Relaxed structures: Mg4ZrSnO8

The amount of Bi in Mg4ZrSnO8 was varied, by putting it in place of one Mg atom (site 2 of 2) in cells of 28 and 14 atoms. In each cell the atoms and the lattice relaxed.

Mg4ZrSnO8 (P2/m), relaxed in r2SCAN (VASP):
{"group": "P2/m", "cell": {"a": 5.139, "b": 3.092, "c": 9.915, "beta": 90.44}, "sites": [["Mg", "2n", 0.0168, 0.5, 0.716], ["Mg", "2n", 0.484, 0.5, 0.2104], ["O", "2m", 0.2254, 0, 0.1735], ["O", "2m", 0.2749, 0, 0.6776], ["O", "2n", 0.2073, 0.5, 0.9113], ["O", "2n", 0.2894, 0.5, 0.4091], ["Sn", "1a", 0, 0, 0], ["Zr", "1g", 0.5, 0, 0.5]]}

Bi substituting for Mg (site 2 of 2) in Mg4ZrSnO8 (P2/m), 12.5% Bi, relaxed in r2SCAN (VASP):
28
Lattice="-5.2766 3.1655 -0.0595 5.2766 3.1655 0.0595 -0.1051 -3.1655 -10.0548" pbc="T T T"
Sn -0.059 0.015 -9.98
Sn -0.059 3.15 -9.98
O 1.014 -1.583 -9.075
O 1.073 1.583 -9.121
O -1.263 0.028 -8.27
O 4.013 -0.028 -8.21
Mg -2.603 1.583 -8.002
Mg 2.699 1.583 -7.912
Mg 0.038 -1.583 -7.171
Mg 0.015 1.583 -7.161
O 1.349 0.006 -6.75
O 1.349 3.159 -6.75
O -1.628 1.583 -5.962
O 3.647 1.583 -5.94
Zr -2.714 -0.003 -5.127
Zr 2.563 0.003 -5.068
O -3.816 1.583 -4.204
O 1.533 1.583 -4.149
O -1.473 -0.029 -3.346
O -1.473 3.195 -3.346
Mg -0.079 1.583 -2.951
Mg -0.208 4.748 -2.978
Mg 2.533 1.583 -2.141
Bi -2.806 1.583 -1.922
O 1.046 0.203 -1.806
O 1.046 2.962 -1.806
O -1.044 4.748 -0.961
O -0.997 1.583 -0.672

Bi substituting for Mg (site 2 of 2) in Mg4ZrSnO8 (P2/m), 12.5% Bi, relaxed in PBEsol (VASP):
28
Lattice="-5.2988 3.1606 -0.0591 5.2988 3.1606 0.0591 -0.1049 -3.1606 -10.0302" pbc="T T T"
Sn -0.07 0.017 -9.955
Sn -0.07 3.143 -9.955
O 1.145 1.58 -9.184
O 1.025 -1.58 -9.063
O -1.244 0.032 -8.208
O 4.055 -0.032 -8.149
Mg -2.609 1.58 -7.99
Mg 2.715 1.58 -7.896
Mg 0.042 -1.58 -7.151
Mg 0.014 1.58 -7.128
O 1.376 0.016 -6.744
O 1.376 3.145 -6.744
O -1.63 1.58 -5.915
O 3.678 1.58 -5.886
Zr -2.724 -0.004 -5.115
Zr 2.574 0.004 -5.056
O -3.833 1.58 -4.203
O 1.541 1.58 -4.149
O -1.5 -0.008 -3.326
O -1.5 3.169 -3.326
Mg -0.085 1.58 -2.955
Mg -0.219 4.741 -2.959
Mg 2.523 1.58 -2.115
Bi -2.819 1.58 -1.945
O 1.033 0.186 -1.82
O 1.033 2.975 -1.82
O -1.077 4.741 -0.958
O -1.021 1.58 -0.676

Bi substituting for Mg (site 2 of 2) in Mg4ZrSnO8 (P2/m), 25% Bi, spin-polarized, relaxed in r2SCAN (VASP):
14
Lattice="0 -3.117 0 -5.4686 0 -0.27 -0.5072 0 -10.3865" pbc="T T T"
O -2.137 -1.559 -10.364
O -4.849 -1.559 -10.296
Sn -0.735 0 -10.317
O -1.126 0 -8.346
Mg -2.64 -1.559 -8.173
Mg -5.459 -1.559 -7.621
O -3.966 0 -7.456
O -1.793 -1.559 -6.286
Zr -2.858 0 -5.368
O -4.084 -1.559 -4.673
O -1.536 0 -3.879
Mg -0.316 -1.559 -3.367
O -5.292 0 -2.179
Bi -3.066 -1.559 -1.716

Bi substituting for Mg (site 2 of 2) in Mg4ZrSnO8 (P2/m), 25% Bi, spin-polarized, relaxed in PBEsol (VASP):
14
Lattice="0 -3.112 0 -5.4641 0 -0.245 -0.4631 0 -10.3064" pbc="T T T"
O -2.07 -1.556 -10.29
O -4.76 -1.556 -10.167
Sn -0.661 0 -10.234
O -1.087 0 -8.26
Mg -2.609 -1.556 -8.129
Mg -5.423 -1.556 -7.518
O -3.926 0 -7.375
O -1.772 -1.556 -6.205
Zr -2.865 0 -5.332
O -4.099 -1.556 -4.66
O -1.577 0 -3.799
Mg -0.32 -1.556 -3.341
O -5.227 0 -2.156
Bi -3.056 -1.556 -1.73
